Crystal record: Al4NPSbAs (I-4)

This crystal was derived from In4NPAs2 (I-4; itself made from InAs by substitution) by replacing 50% of the As by Sb in an ordered pattern, then replacing In by Al.

How was it computed?
We optimised the atoms and lattice with plane-wave r2SCAN in our DFT code, keeping the symmetry. For comparison we relaxed it with the hybrid HSE06 (VASP) and PBEsol (our DFT code).

Computing times, on virtual CPUs of a shared AMD EPYC server
Method | k-points | One run
r2SCAN (our DFT code) | 6×6×6 | 51 s on 1 CPU
r2SCAN (VASP) | 6×6×6 | not given
PBEsol (our DFT code) | 6×6×6 | 26 s on 1 CPU
MN15-L (VASP) | 6×6×6 | not given
mBJ (VASP) | 6×6×6 | not given
HSE06 (VASP) | 3×3×3 | not given
One run is the wall time to compute the 8-atom cell from scratch, at fixed geometry with those k-points, plus any analysis of its bands, orbitals and charges, which differs between methods. Semilocal runs correct the energies, forces and stresses of HSE06 (VASP) for a coarse k-mesh, and a single run's time leaves them out.

Spin-orbit coupling is left out of the properties listed below, though the crystal holds Sb. The formation energy's elemental references include orthorhombic P. The HSE06 k-mesh is coarse, which can put its gap about 0.1 eV off.

Where are the atoms?
data_Al4NPSbAs
_symmetry_space_group_name_H-M 'I-4'
_symmetry_Int_Tables_number 82
_cell_length_a 5.453
_cell_length_b 5.453
_cell_length_c 10.496
_cell_angle_alpha 90
_cell_angle_beta 90
_cell_angle_gamma 90
loop_
_atom_site_label
_atom_site_fract_x
_atom_site_fract_y
_atom_site_fract_z
N1 0 0 0.5
P1 0 0.5 0.25
Sb1 0 0 0
As1 0.5 0 0.25
Al1 0.1915 0.2036 0.384

Al has 1 As at 2.46, 1 N at 1.95, 1 P at 2.38 and 1 Sb at 2.63 Å.

What does the calculation predict?
Property | r2SCAN | HSE06 | PBEsol
Band gap (eV) | 1.20 | 1.42 | 0.71
Formation energy (eV/atom) | −0.639 | −0.625 | −0.509
Volume per atom (Å³) | 19.51 | 19.39 | 19.39
Bulk modulus (GPa) | n/a | n/a | 91
Harmonic-mean electron mass (m_e) | n/a | 0.279 | 0.280
Harmonic-mean hole mass (m_e) | 0.82 | 0.75 | 0.70

In r2SCAN the gap is indirect.

What is known of its stability?
At 0 K, r2SCAN finds no imaginary vibration at the zone centre.